Sc3Ta3AlGaN2 (Amm2)

This crystal was built from Sc3Ta3Al2N2 (Amm2; itself made from Zr3AlN by substitution) by replacing 50% of the Al by Ga in an ordered pattern.

Structure relaxed by PBEsol in the program VASP. Also run on that structure: rSCAN (VASP). Relaxed separately: the machine-learned potential PET-OMAD-S.

Computing times, on virtual CPUs of a shared server
Method | k-points | One run
PBEsol (VASP) | 4×10×10 | 2.4 min on 6 CPUs
rSCAN (VASP) | 4×10×10 | 3.5 min on 12 CPUs
PET-OMAD-S | n/a | under 1 s on 1 CPU
One run is the wall time to compute the 10-atom cell from scratch, at fixed geometry with those k-points, plus any analysis of its bands, orbitals and charges, which differs between methods.

The density of states is a broadened average over interpolated bands, and can be 20% or more from the value at the Fermi level itself.

The crystal is orthorhombic (Amm2). Its primitive cell in fractional coordinates:
a, b, c = 8.565, 5.702, 5.702 Å; α, β, γ = 33.16°, 90°, 90°
N 0.7559 0.9967 0.9967
N 0.2441 0.9967 0.9967
Ga 0 0.7443 0.7443
Al 0.5 0.2532 0.2532
Sc 0.5 0.9579 0.9579
Sc 0.7153 0.6299 0.6299
Sc 0.2847 0.6299 0.6299
Ta 0 0.0424 0.0424
Ta 0.8086 0.3746 0.3746
Ta 0.1914 0.3746 0.3746

Property | Method and value
Formation energy (eV/atom) | PBEsol gives −0.893, PET-OMAD-S gives −0.914
Volume per atom (Å³) | PBEsol gives 15.23, PET-OMAD-S gives 15.23
Bulk modulus (GPa) | PET-OMAD-S gives 139
Density of states within 0.4 eV of E_F (states/eV per atom) | PBEsol gives 0.53, rSCAN gives 0.48

It has no band gap in PBEsol, and the states at the Fermi level are mainly Ta d and Sc d.

At 0 K, PET-OMAD-S finds it unstable, with imaginary vibration in a supercell of 80 atoms (down to 32i cm⁻¹). Its PBEsol energy of mixing from Sc3Ta3Al2N2 and Sc3Ta3Ga2N2 in the Amm2 structure is +15 meV/atom.